CdGa2As2 (Cmmm)

CdGa2As2 was built from CdAl2Bi2 (Cmmm; itself made from InSn4 by substitution) by replacing Al by Ga, then replacing Bi by As.

Structure relaxed by r2SCAN+D3(BJ) in a DFT program.

Computing times, on virtual CPUs of a shared Intel Xeon (Granite Rapids) server
Method | k-points | One run
r2SCAN+D3(BJ) | 13×12×12 | 2 min on 4 CPUs
r2SCAN+rVV10 | 13×12×12 | 1.7 min on 2 CPUs
One run is the wall time to compute the 5-atom cell from scratch, at fixed geometry with those k-points, plus any analysis of its bands, orbitals and charges, which differs between methods.

The cell's proportions changed by 44% as it relaxed. A machine-learned potential finds that this structure, once disturbed, distorts and gains at least 64 meV per atom. The density of states is a broadened average over interpolated bands, and can be 20% or more from the value at the Fermi level itself.

The crystal is orthorhombic (Cmmm). Its primitive cell in POSCAR format:
CdGa2As2
1.0
0 0 -2.6955
-3.8223 0 0
-1.9112 9.8347 0
Ga Cd As
2 1 2
Direct
0 0.3905 0.219
0 0.6095 0.781
0 0 0
0 0.8002 0.3996
0 0.1998 0.6004

In r2SCAN+D3(BJ) it is unstable against its elements.

Property | r2SCAN+D3(BJ)
Formation energy (eV/atom) | 0.129
Volume per atom (Å³) | 20.27
Density of states at E_F (states/eV per atom) | 0.36

It has no band gap in r2SCAN+D3(BJ), and the states at the Fermi level are mainly Ga p and As p.